Tetragonal WRh2Al from first principles

WRh2Al was modelled from TaRh2Al (I4/mmm) by replacing Ta by W.

Method
PBEsol: plane-wave DFT, gave the structure
MACE-MPA-0: machine-learned potential, relaxed for itself

Computing times, on virtual CPUs of a shared AMD EPYC server
Method | k-points | One run
PBEsol | 14×14×14 | 42 s on 1 CPU
r2SCAN | 14×14×14 | 58 s on 1 CPU
HSE06 | 11×11×11 | 35 s on 8 CPUs
HISS | 11×11×11 | 32 s on 8 CPUs
MACE-MPA-0 | n/a | under 1 s on 1 CPU
PBEsol+DMFT (w2dynamics) | 16×16×16 | not given
One run is the wall time to compute the 4-atom cell from scratch, at fixed geometry with those k-points, plus any analysis of its bands, orbitals and charges, which differs between methods. DMFT's k-points and times are for primitive cells, which can have fewer atoms, and one run covers its bands and all the iterations of its loop.

The plasma energy is the unscreened one, from the bands' slopes on the Fermi surface, which was sampled on a fine grid of its own, and not on the k-mesh. It is not the plasmon's energy, which is shifted by transitions between bands. Among metals that have been measured, Drude fits to optical data mostly come within 10% of such values for simple and noble metals. They are up to about 40% lower for transition metals and their compounds, and lower still for strongly correlated ones. The mean over directions is a root mean square. Spin-orbit coupling can matter with W: in tests on metals with 5d elements, it lowered the plasma energy by 5% typically and 17% at most. The product ρλ of resistivity and mean free path follows from the Fermi surface alone, which was sampled on a fine grid of its own, and not on the k-mesh. It assumes one mean free path λ for all electrons, and gives neither ρ nor λ by itself. The smaller it is, the less resistivity a thin film's or wire's surfaces add. As a guide to real films it is rough: among metals that have been measured, fits to resistivity against thickness match it for some, and are larger for most, at times tenfold. The mean over directions is a harmonic one. Spin-orbit coupling can matter with W: in tests on W and Pt, it raised ρλ by 10 to 25%.

Structure
The crystal is tetragonal (I4/mmm). Its primitive cell in JSON:
{"lattice_angstrom": [[-1.9623, 1.9623, 3.6581], [1.9623, -1.9623, 3.6581], [1.9623, 1.9623, -3.6581]], "species": ["Al", "Rh", "Rh", "W"], "fractional": [[0.5, 0.5, 0.0], [0.75, 0.25, 0.5], [0.25, 0.75, 0.5], [0.0, 0.0, 0.0]]}

Properties
Method | Formation energy (eV/atom) | Volume per atom (Å³) | Drude plasma energy (mean over directions), in eV | Resistivity times mean free path, ρλ (mean over directions), in 10⁻¹⁶ Ω m²
PBEsol | −0.398 | 14.09 | 4.69 | 8.10
MACE-MPA-0 | −0.413 | 14.28 | n/a | n/a

It has no band gap in PBEsol, and the states at the Fermi level are mainly W d and Rh d. It has none in HSE06 or HISS either. Dynamical mean-field theory (PBEsol+DMFT in w2dynamics; U = 4.5 eV and J = 0.67 eV on Rh d) describes the paramagnet at 600 K. Such results depend on U and J. The paramagnet is a Fermi liquid. It has a mass enhancement of 1.1 and no large unscreened d moment.

Stability
At 0 K, PBEsol finds no imaginary vibration in a supercell of 500 atoms, though r2SCAN in a DFT program finds an imaginary vibration in a supercell of 500 atoms, which may only come from too few k-points.